Relaxed structures from a DFT study of Zn on Ga's site in Ga2O3 (C2/m); tetrahedral Ga site

They can include metastable forms, forms that only their symmetry keeps from distorting, and reference structures, such as a clean host or a free molecule. Many lattices were held, and may come from another functional.

A supercell with the defect (35 Ga, 54 O and 1 Zn atoms, charge -1), relaxed in r2SCAN:
90
Lattice="0 9.1397 0 7.5287 4.5699 -5.651 -10.8849 0 -5.6579" pbc="T T T"
O -3.705 6.144 -9.954
O -3.706 12.133 -9.953
O -3.659 9.138 -9.92
Zn -2.643 4.569 -9.637
Ga -2.672 7.598 -9.644
Ga -2.672 10.679 -9.644
O -5.961 4.57 -9.101
O 0.235 6.097 -9.103
O -5.964 7.628 -9.102
O 0.234 9.14 -9.104
O -5.964 10.652 -9.102
O 0.235 12.183 -9.103
O -2.168 7.618 -7.864
O -2.168 10.659 -7.864
O -2.121 4.568 -7.792
Ga -5.436 4.57 -7.34
Ga 0.675 6.091 -7.321
Ga -5.443 7.613 -7.34
Ga 0.685 9.14 -7.324
Ga -5.443 10.666 -7.34
Ga 0.675 12.189 -7.321
O -4.444 3.047 -7.039
O 1.677 4.57 -7.027
O -4.443 6.093 -7.039
O 1.678 7.614 -7.033
O -4.447 9.14 -7.046
O 1.678 10.666 -7.033
Ga -8.669 1.503 -6.693
Ga -2.524 3.06 -6.719
Ga -8.676 4.569 -6.691
Ga 3.593 4.569 -6.7
Ga -2.523 6.077 -6.719
Ga -8.669 7.636 -6.692
Ga 3.591 7.616 -6.703
Ga -2.534 9.139 -6.71
Ga 3.591 10.662 -6.703
O -6.76 1.547 -6.019
O -0.633 3.033 -5.984
O -6.775 4.57 -6.02
O 5.472 4.57 -6.02
O -0.633 6.106 -5.984
O -6.761 7.592 -6.019
O 5.47 7.63 -6.023
O -0.644 9.139 -6.006
O 5.47 10.648 -6.023
O -8.786 9.14 -5.371
O -8.841 3.052 -5.294
O -2.698 4.569 -5.262
O -8.842 6.088 -5.294
O 3.425 6.095 -5.298
O -2.705 7.618 -5.298
O 3.419 9.139 -5.311
O -2.706 10.661 -5.298
O 3.425 12.184 -5.299
Ga -6.952 3.046 -4.619
Ga -0.818 4.57 -4.593
Ga -6.952 6.094 -4.619
Ga 5.327 6.096 -4.598
Ga -0.816 7.616 -4.599
Ga -6.974 9.14 -4.619
Ga 5.319 9.139 -4.607
Ga -0.816 10.664 -4.599
Ga 5.327 12.183 -4.598
O -5.04 3.047 -4.281
O 1.099 4.569 -4.263
O -5.04 6.091 -4.281
O 1.099 7.615 -4.277
O -5.049 9.139 -4.289
O 1.099 10.663 -4.277
Ga -4.051 1.521 -3.998
Ga 2.098 3.044 -3.976
Ga -4.047 4.569 -3.987
Ga 2.098 6.095 -3.976
Ga -4.051 7.617 -3.998
Ga 2.097 9.139 -3.993
O -1.168 3.045 -3.431
O -1.168 6.096 -3.431
O -1.168 9.14 -3.437
O -3.59 1.521 -2.217
O 2.554 3.043 -2.197
O -3.593 4.569 -2.211
O 2.554 6.096 -2.196
O -3.59 7.617 -2.217
O 2.583 9.139 -2.233
Ga -0.699 3.044 -1.652
Ga -0.699 6.096 -1.652
Ga -0.698 9.14 -1.649
O 0.302 1.523 -1.392
O 0.295 4.57 -1.367
O 0.301 7.618 -1.391

A supercell with the defect (63 Ga, 96 O and 1 Zn atoms, charge -1), relaxed in r2SCAN:
160
Lattice="0 -12.1863 0 10.8849 0 5.6579 -2.7817 -6.0931 11.3065" pbc="T T T"
O -0.3 -7.611 1.384
O -0.3 -4.576 1.384
Zn 0.712 -12.187 1.668
Ga 0.684 -9.159 1.664
Ga 0.699 -6.093 1.671
Ga 0.684 -3.027 1.664
O 3.59 -10.659 2.206
O 3.584 -7.615 2.207
O 3.584 -4.572 2.207
O 3.59 -1.528 2.206
O 1.18 -9.137 3.445
O 1.178 -6.093 3.446
O 1.18 -3.049 3.445
O 1.216 -12.186 3.52
Ga 4.034 -10.666 3.987
Ga 4.045 -7.618 3.985
Ga 4.045 -4.568 3.985
Ga 4.034 -1.52 3.987
O 5.038 -12.186 4.281
O 5.038 -9.142 4.277
O 5.038 -6.093 4.275
O 5.038 -3.044 4.277
Ga 0.824 -13.696 4.594
Ga 6.955 -12.186 4.609
Ga 0.824 -10.677 4.594
Ga 6.951 -9.139 4.606
Ga 0.818 -7.621 4.601
Ga 6.949 -6.093 4.612
Ga 0.818 -4.565 4.601
Ga 6.951 -3.047 4.606
O 2.723 -13.723 5.322
O 8.83 -12.186 5.291
O 2.723 -10.65 5.321
O 8.828 -9.119 5.286
O 2.712 -7.615 5.297
O 8.842 -6.093 5.298
O 2.712 -4.572 5.297
O 8.828 -3.067 5.286
O 6.787 -10.66 6.009
O 0.652 -9.138 6.011
O 6.779 -7.609 6.008
O 0.652 -6.093 6
O 6.779 -4.577 6.008
O 0.652 -3.048 6.011
O 6.787 -1.527 6.009
O 0.654 -12.186 6.053
Ga 2.537 -12.187 6.712
Ga 8.684 -10.661 6.714
Ga 2.546 -9.144 6.699
Ga 8.678 -7.619 6.702
Ga 2.544 -6.093 6.695
Ga 8.678 -4.569 6.702
Ga 2.547 -3.043 6.699
Ga 8.684 -1.528 6.714
O -1.685 -13.711 7.042
O 4.456 -12.186 7.045
O -1.685 -10.661 7.042
O 10.535 -10.61 7.012
O 4.461 -9.138 7.042
O -1.684 -7.619 7.017
O 4.457 -6.093 7.036
O -1.684 -4.567 7.017
O 4.461 -3.048 7.042
O 10.535 -1.577 7.012
Ga -0.683 -15.234 7.324
Ga 5.458 -13.709 7.325
Ga -0.688 -12.186 7.338
Ga 5.458 -10.663 7.325
Ga -0.683 -9.138 7.324
Ga 5.456 -7.615 7.328
Ga -0.689 -6.093 7.305
Ga 5.456 -4.571 7.328
O 2.191 -13.713 7.874
O 8.282 -12.187 7.868
O 2.191 -10.659 7.874
O 8.273 -9.124 7.869
O 2.198 -7.618 7.857
O 8.308 -6.094 7.862
O 2.198 -4.568 7.857
O 8.273 -3.064 7.869
O -0.22 -15.237 9.103
O 5.922 -13.71 9.105
O -0.227 -12.186 9.116
O 5.922 -10.662 9.105
O -0.22 -9.135 9.103
O 5.919 -7.612 9.108
O -0.187 -6.093 9.061
O 5.919 -4.573 9.108
Ga 2.661 -13.709 9.648
Ga 8.805 -12.187 9.628
Ga 2.661 -10.663 9.648
Ga 8.788 -9.139 9.634
Ga 2.663 -7.62 9.635
Ga 8.787 -6.094 9.638
Ga 2.663 -4.566 9.635
Ga 8.788 -3.048 9.633
O 3.663 -15.23 9.931
O 9.783 -13.716 9.942
O 3.659 -12.186 9.937
O 9.783 -10.657 9.942
O 3.663 -9.142 9.931
O 9.787 -7.616 9.926
O 3.656 -6.093 9.925
O 9.787 -4.571 9.926
Ga -0.566 -16.777 10.264
Ga 5.57 -15.233 10.265
Ga -0.578 -13.717 10.27
Ga 5.574 -12.186 10.263
Ga -0.578 -10.655 10.27
Ga 5.57 -9.139 10.265
Ga -0.566 -7.595 10.265
Ga 5.564 -6.093 10.27
O 1.34 -16.728 10.944
O 1.34 -7.644 10.944
O 7.455 -15.235 10.956
O 1.321 -13.703 10.952
O 7.464 -12.186 10.953
O 1.321 -10.669 10.952
O 7.455 -9.138 10.956
O 7.455 -6.093 10.956
O -0.684 -6.093 11.586
O -0.74 -15.226 11.667
O 5.401 -13.708 11.668
O -0.742 -12.186 11.671
O 5.401 -10.665 11.668
O -0.74 -9.147 11.667
O 5.395 -7.614 11.671
O 5.395 -4.571 11.671
Ga 1.147 -15.234 12.349
Ga 1.147 -9.139 12.349
Ga 1.126 -6.093 12.346
Ga 7.294 -13.71 12.357
Ga 1.149 -12.187 12.353
Ga 7.294 -10.663 12.357
Ga 7.287 -7.616 12.368
Ga 7.287 -4.571 12.368
O 3.064 -15.227 12.682
O 3.065 -12.186 12.681
O 3.065 -9.146 12.682
O 3.051 -6.093 12.675
Ga 4.046 -16.758 12.973
Ga 4.061 -13.708 12.975
Ga 4.061 -10.665 12.975
Ga 4.046 -7.615 12.973
O 6.93 -15.23 13.521
O 6.933 -12.186 13.519
O 6.93 -9.143 13.521
O 6.936 -6.093 13.527
O 4.518 -16.756 14.749
O 4.518 -7.616 14.749
O 4.52 -13.705 14.752
O 4.52 -10.667 14.752
Ga 7.4 -15.236 15.303
Ga 7.4 -12.186 15.299
Ga 7.4 -9.137 15.303
Ga 7.405 -6.093 15.317
O 8.405 -16.754 15.562
O 8.395 -13.71 15.59
O 8.395 -10.663 15.59
O 8.405 -7.618 15.562

A supercell with the defect (35 Ga, 54 O and 1 Zn atoms, charge -1), relaxed in HSE06:
90
Lattice="0 9.1259 0 7.529 4.563 -5.6313 -10.8985 0 -5.6559" pbc="T T T"
O -3.72 6.144 -9.942
O -3.67 9.125 -9.906
O -3.72 12.106 -9.942
Zn -2.664 4.563 -9.625
Ga -2.69 7.59 -9.629
Ga -2.69 10.661 -9.629
O -5.951 4.563 -9.081
O 0.246 6.087 -9.077
O -5.958 7.618 -9.082
O 0.246 9.126 -9.079
O -5.958 10.635 -9.082
O 0.245 12.165 -9.077
O -2.198 7.607 -7.852
O -2.197 10.644 -7.852
O -2.151 4.562 -7.772
Ga -5.439 4.563 -7.323
Ga 0.68 6.082 -7.3
Ga -5.445 7.602 -7.324
Ga 0.689 9.126 -7.303
Ga -5.445 10.65 -7.324
Ga 0.68 12.171 -7.3
O -4.455 3.042 -7.023
O 1.672 4.563 -7.005
O -4.455 6.084 -7.023
O 1.673 7.603 -7.012
O -4.458 9.126 -7.03
O 1.673 10.65 -7.012
Ga -8.68 1.5 -6.691
Ga -2.532 3.056 -6.707
Ga -8.688 4.563 -6.687
Ga 3.592 4.563 -6.684
Ga -2.532 6.069 -6.707
Ga -8.68 7.626 -6.691
Ga 3.589 7.605 -6.687
Ga -2.542 9.126 -6.701
Ga 3.589 10.647 -6.687
O -6.771 1.548 -6.021
O -0.639 3.028 -5.98
O -6.787 4.563 -6.022
O 5.469 4.563 -6.012
O -0.639 6.098 -5.981
O -6.771 7.578 -6.021
O 5.467 7.621 -6.014
O -0.651 9.126 -6.004
O 5.467 10.631 -6.014
O -8.786 9.126 -5.367
O -8.85 3.047 -5.281
O -8.85 6.078 -5.281
O 3.427 6.085 -5.274
O -2.709 7.606 -5.279
O 3.419 9.126 -5.287
O -2.709 10.645 -5.279
O 3.427 12.166 -5.274
O -2.701 4.563 -5.239
Ga -6.96 3.041 -4.613
Ga -0.821 4.563 -4.579
Ga -6.96 6.085 -4.613
Ga 5.329 6.088 -4.578
Ga -0.817 7.603 -4.587
Ga -6.981 9.126 -4.612
Ga 5.32 9.126 -4.587
Ga -0.817 10.649 -4.587
Ga 5.329 12.164 -4.578
O -5.045 3.043 -4.28
O 1.1 4.562 -4.257
O -5.045 6.082 -4.28
O 1.1 7.604 -4.271
O -5.053 9.126 -4.288
O 1.1 10.647 -4.271
Ga -4.065 1.519 -3.997
Ga 2.09 3.04 -3.969
Ga -4.061 4.563 -3.985
Ga 2.089 6.086 -3.969
Ga -4.064 7.606 -3.997
Ga 2.088 9.126 -3.987
O -1.15 3.04 -3.42
O -1.15 6.087 -3.42
O -1.15 9.126 -3.428
O -3.613 1.52 -2.219
O 2.536 3.039 -2.194
O -3.616 4.563 -2.213
O 2.536 6.087 -2.194
O -3.613 7.606 -2.219
O 2.565 9.126 -2.233
Ga -0.691 3.04 -1.644
Ga -0.691 6.087 -1.644
Ga -0.691 9.126 -1.643
O 0.299 1.52 -1.384
O 0.293 4.563 -1.359
O 0.299 7.607 -1.384

A supercell with the defect (35 Ga, 54 O and 1 Zn atoms, charge -1), relaxed in PBEsol:
90
Lattice="0 9.148 0 7.5225 4.574 -5.6366 -10.8866 0 -5.6577" pbc="T T T"
O -3.711 6.15 -9.942
O -3.665 9.147 -9.907
O -3.711 12.145 -9.94
Zn -2.656 4.573 -9.624
Ga -2.683 7.605 -9.631
Ga -2.683 10.689 -9.631
O -5.974 4.575 -9.091
O 0.223 6.104 -9.088
O -5.978 7.636 -9.091
O 0.222 9.149 -9.088
O -5.978 10.662 -9.091
O 0.223 12.195 -9.088
O -2.166 7.624 -7.855
O -2.166 10.669 -7.855
O -2.116 4.572 -7.784
Ga -5.437 4.575 -7.334
Ga 0.675 6.097 -7.31
Ga -5.443 7.621 -7.333
Ga 0.685 9.149 -7.312
Ga -5.443 10.676 -7.333
Ga 0.675 12.201 -7.31
O -4.447 3.05 -7.033
O 1.673 4.575 -7.015
O -4.447 6.099 -7.033
O 1.674 7.622 -7.022
O -4.451 9.149 -7.04
O 1.674 10.676 -7.022
Ga -8.67 1.504 -6.692
Ga -2.526 3.063 -6.714
Ga -8.677 4.574 -6.691
Ga 3.59 4.573 -6.691
Ga -2.526 6.082 -6.714
Ga -8.67 7.643 -6.691
Ga 3.587 7.623 -6.693
Ga -2.536 9.147 -6.706
Ga 3.587 10.672 -6.694
O -6.761 1.549 -6.014
O -0.635 3.036 -5.975
O -6.776 4.574 -6.015
O 5.468 4.574 -6.005
O -0.635 6.111 -5.975
O -6.761 7.598 -6.014
O 5.466 7.637 -6.008
O -0.646 9.148 -5.997
O 5.466 10.658 -6.008
O -8.79 9.149 -5.368
O -8.844 3.054 -5.293
O -2.701 4.574 -5.258
O -8.844 6.094 -5.293
O 3.421 6.101 -5.288
O -2.708 7.625 -5.294
O 3.414 9.148 -5.3
O -2.708 10.671 -5.294
O 3.421 12.196 -5.288
Ga -6.953 3.05 -4.613
Ga -0.82 4.574 -4.583
Ga -6.953 6.1 -4.613
Ga 5.323 6.103 -4.582
Ga -0.818 7.623 -4.589
Ga -6.976 9.149 -4.613
Ga 5.314 9.149 -4.59
Ga -0.818 10.674 -4.589
Ga 5.323 12.194 -4.582
O -5.04 3.05 -4.278
O 1.099 4.573 -4.255
O -5.04 6.096 -4.277
O 1.098 7.622 -4.268
O -5.049 9.147 -4.285
O 1.098 10.672 -4.268
Ga -4.055 1.523 -3.995
Ga 2.093 3.046 -3.967
Ga -4.05 4.574 -3.983
Ga 2.093 6.1 -3.967
Ga -4.055 7.625 -3.995
Ga 2.092 9.147 -3.983
O -1.176 3.048 -3.426
O -1.176 6.101 -3.426
O -1.176 9.149 -3.432
O -3.582 1.523 -2.217
O 2.56 3.045 -2.191
O -3.584 4.573 -2.211
O 2.56 6.101 -2.191
O -3.582 7.624 -2.217
O 2.589 9.147 -2.227
Ga -0.695 3.047 -1.65
Ga -0.695 6.102 -1.65
Ga -0.695 9.149 -1.647
O 0.301 1.525 -1.391
O 0.294 4.575 -1.365
O 0.301 7.625 -1.39
